Computed properties of Sr2YNbO6 (C2/m)

Sr2YNbO6 was modelled from Sr2ScNbO6 (C2/m) by replacing Sc by Y.

Method
We optimised the atoms and lattice with plane-wave HSE06 in VASP, keeping the symmetry. For comparison we relaxed it with r2SCAN (VASP) and the machine-learned potential MACE-MPA-0+D3(BJ).

Computing times, on virtual CPUs of a shared Intel Xeon server
Method | k-points | One run
HSE06 (VASP) | 3×3×3 | 9.6 min on 16 CPUs
r2SCAN (VASP) | 6×6×6 | 5.3 min on 2 CPUs
rSCAN (VASP) | 6×6×6 | 8.1 min on 2 CPUs
SCAN0 (VASP) | 3×3×3 | 5.9 min on 16 CPUs
MACE-MPA-0+D3(BJ) | n/a | under 1 s on 1 CPU
One run is the wall time to compute the 10-atom cell from scratch, at fixed geometry with those k-points, plus any analysis of its bands, orbitals and charges, which differs between methods. Semilocal runs correct the energies, forces and stresses of HSE06 (VASP) for a coarse k-mesh, and a single run's time leaves them out.

The HSE06 k-mesh is coarse, which can put its gap about 0.05 eV off.

Properties
Property | HSE06 | r2SCAN | MACE-MPA-0+D3(BJ)
Band gap (eV) | 4.86 | 3.78 | n/a
Formation energy (eV/atom) | −3.261 | −3.435 | −3.290
Volume per atom (Å³) | 14.05 | 14.17 | 14.39
Bulk modulus (GPa) | n/a | n/a | 135

In HSE06 the gap is indirect; the conduction edge is mainly Nb d and Y d.

Stability
At 0 K, PBEsol in the program VASP finds it unstable, with imaginary vibration in a supercell of 20 atoms (down to 73i cm⁻¹).

Structure
The crystal is monoclinic (C2/m). Its primitive cell in JSON:
{"lattice_angstrom": [[5.0152, -2.9189, 0.0094], [5.0152, 2.9189, 0.0094], [-3.3739, 0.0, 4.7918]], "species": ["O", "O", "O", "O", "O", "O", "Y", "Sr", "Sr", "Nb"], "fractional": [[0.2668, 0.2668, 0.1803], [0.7332, 0.7332, 0.8197], [0.786, 0.3103, 0.3148], [0.214, 0.6897, 0.6852], [0.6897, 0.214, 0.6852], [0.3103, 0.786, 0.3148], [0.0, 0.0, 0.0], [0.2481, 0.2481, 0.7351], [0.7519, 0.7519, 0.2649], [0.5, 0.5, 0.5]]}